Relaxed structures: MoSeTe

Biaxial strain was applied to MoSeTe in the (0001) plane. Positive strain is tensile. Indices refer to the conventional cell of the ordered crystal (R3m). The atoms and the rest of the lattice relaxed, so that the only stress is the imposed one.

MoSeTe (R3m), -2.4% biaxial strain in the (0001) plane, relaxed in PBE+D3(BJ) (GPAW):
{"group": "R3m", "cell": {"a": 3.307, "c": 19.896}, "sites": [["Mo", "3a", 0, 0, 0.3288], ["Se", "3a", 0, 0, 0.5796], ["Te", "3a", 0, 0, 0.7579]]}

MoSeTe (R3m), -1.2% biaxial strain in the (0001) plane, relaxed in PBE+D3(BJ) (GPAW):
{"group": "R3m", "cell": {"a": 3.347, "c": 19.741}, "sites": [["Mo", "3a", 0, 0, 0.3288], ["Se", "3a", 0, 0, 0.5797], ["Te", "3a", 0, 0, 0.7578]]}

MoSeTe (R3m), +1.2% biaxial strain in the (0001) plane, relaxed in PBE+D3(BJ) (GPAW):
{"group": "R3m", "cell": {"a": 3.429, "c": 19.435}, "sites": [["Mo", "3a", 0, 0, 0.6712], ["Se", "3a", 0, 0, 0.4201], ["Te", "3a", 0, 0, 0.2424]]}

MoSeTe (R3m), +2.4% biaxial strain in the (0001) plane, relaxed in PBE+D3(BJ) (GPAW):
{"group": "R3m", "cell": {"a": 3.469, "c": 19.283}, "sites": [["Mo", "3a", 0, 0, 0.6712], ["Se", "3a", 0, 0, 0.4201], ["Te", "3a", 0, 0, 0.2424]]}

MoSeTe (R3m), +2.4% biaxial strain in the (0001) plane, other dimensions held, relaxed in PBE+D3(BJ) (GPAW):
{"group": "R3m", "cell": {"a": 3.469, "c": 19.589}, "sites": [["Mo", "3a", 0, 0, 0.6711], ["Se", "3a", 0, 0, 0.4189], ["Te", "3a", 0, 0, 0.2437]]}
